Relaxed structures: Sr2CoWS6

Hydrostatic pressure was applied to Sr2CoWS6. The atoms and the lattice relaxed at each pressure.

Sr2CoWS6 (Fm-3m), at 2 GPa, spin-polarized, relaxed in PBE (GPAW):
{"group": "Fm-3m", "cell": {"a": 9.33}, "sites": [["Co", "4a", 0, 0, 0], ["S", "24e", 0, 0, 0.2463], ["Sr", "8c", 0.25, 0.25, 0.25], ["W", "4b", 0, 0, 0.5]]}

Sr2CoWS6 (Fm-3m), at 4 GPa, spin-polarized, relaxed in PBE (GPAW):
{"group": "Fm-3m", "cell": {"a": 9.259}, "sites": [["Co", "4a", 0, 0, 0], ["S", "24e", 0, 0, 0.2456], ["Sr", "8c", 0.25, 0.25, 0.25], ["W", "4b", 0, 0, 0.5]]}

Sr2CoWS6 (Fm-3m), at 8 GPa, spin-polarized, relaxed in PBE (GPAW):
{"group": "Fm-3m", "cell": {"a": 9.137}, "sites": [["Co", "4a", 0, 0, 0], ["S", "24e", 0, 0, 0.2445], ["Sr", "8c", 0.25, 0.25, 0.25], ["W", "4b", 0, 0, 0.5]]}
